W2PtS4Se2 (Cm)

W2PtS4Se2 was built from W2MoS4Se2 (Cm; itself made from WS2 by substitution) by replacing Mo by Pt.

How was it computed?
Our DFT code relaxed the cell in PBE+D3(BJ), with our DFT code's soft PAW datasets, plane waves to 420 eV, Gaussian smearing of 0.1 eV. That geometry also served for the hybrid HSE06@PBE (GPAW), GLLB-SC (GPAW) and LDA (VASP).

Computing times, on virtual CPUs of a shared Intel Xeon (Granite Rapids) server
Method | k-points | One run
PBE+D3(BJ) (our DFT code) | 10×10×4 | not given
LDA (VASP) | 10×10×4 | not given
GLLB-SC (GPAW) | 10×10×4 | 5 min on 4 CPUs
HSE06@PBE (GPAW) | 6×6×2 | 9 min on 6 CPUs
One run is the wall time to compute the 9-atom cell from scratch, at fixed geometry with those k-points, plus any analysis of its bands, orbitals and charges, which differs between methods.

Spin-orbit coupling is left out of the properties listed below, though the crystal holds Pt and W. The formation energy's elemental references include the S8 molecule.

Where are the atoms?
{"space_group": "Cm (No. 8)", "abc_angstrom": [12.295, 3.335, 10.266], "angles": [90, 124.55, 90], "sites": [["S", "2a", 0.1191, 0, 0.416], ["S", "2a", 0.398, 0, 0.4691], ["S", "2a", 0.3727, 0, 0.0792], ["S", "2a", 0.6379, 0, 0.1121], ["Se", "2a", 0.7306, 0, 0.7407], ["Se", "2a", 0.0305, 0, 0.8057], ["Pt", "2a", 0.7397, 0, 0.3926], ["W", "2a", 0.3399, 0, 0.6611], ["W", "2a", 0.9568, 0, 0.9921]]}

What does the calculation predict?
Property | Method and value
Band gap (eV) | PBE+D3(BJ) gives 0.10, HSE06@PBE gives 0.81, GLLB-SC gives 0.42, LDA gives 0.00
Formation energy (eV/atom) | PBE+D3(BJ) gives −0.502
Volume per atom (Å³) | PBE+D3(BJ) gives 19.26